Crystal record: Pb3CdS4 (Pmm2)

This crystal was built from Pb3HgS4 (Pmm2; itself made from PbS by substitution) by replacing Hg by Cd.

Method
r2SCAN: meta-GGA DFT (VASP), gave the structure
HSE06: hybrid DFT (VASP), at the r2SCAN geometry
PBEsol: plane-wave DFT (VASP), relaxed for itself
PET-OMat-S: machine-learned potential, relaxed for itself

Computing times, on virtual CPUs of a shared Intel Xeon server
Method | k-points | One run
r2SCAN (VASP) | 6×2×6 | not given
r2SCAN (GPAW) | 6×2×6 | 2 min on 8 CPUs
PBEsol (VASP) | 6×2×6 | not given
MS0 (VASP) | 6×2×6 | not given
mBJ (VASP) | 6×2×6 | not given
HSE06 (VASP) | 4×1×4 | not given
HSEsol (VASP) | 4×1×4 | not given
PET-OMat-S | n/a | under 1 s on 1 CPU
One run is the wall time to compute the 8-atom cell from scratch, at fixed geometry with those k-points, plus any analysis of its bands, orbitals and charges, which differs between methods.

Spin-orbit coupling is left out of the properties listed below, though the crystal holds Pb. The formation energy's elemental references include the S8 molecule.

Properties
Band gap (eV): r2SCAN gives 0.67, HSE06 gives 0.90, PBEsol gives 0.13
Formation energy (eV/atom): r2SCAN gives −0.652, PBEsol gives −0.514, PET-OMat-S gives −0.516
Volume per atom (Å³): r2SCAN gives 25.61, PBEsol gives 24.64, PET-OMat-S gives 26.16
Bulk modulus (GPa): PET-OMat-S gives 35
Harmonic-mean hole mass (m_e): r2SCAN gives 0.15

In r2SCAN the gap is direct; the valence edge is mainly S p and Pb s; the conduction edge is mainly Pb p and S s.

Stability
At 0 K, PET-OMat-S finds it unstable, with imaginary vibration in a supercell of 32 atoms (down to 26i cm⁻¹).

Structure
The crystal is orthorhombic (Pmm2). Its primitive cell in fractional coordinates:
a, b, c = 4.185, 11.627, 4.211 Å; α, β, γ = 90°, 90°, 90°
S 0.5 0 0.7841
S 0 0.2304 0.2645
S 0.5 0.5 0.7828
S 0 0.7696 0.2645
Cd 0 0 0.1716
Pb 0.5 0.241 0.7431
Pb 0 0.5 0.2463
Pb 0.5 0.759 0.7431

Cd has 6 S at 2.65 to 3.32 Å; Pb has 6 S at 2.81 to 3.14 Å.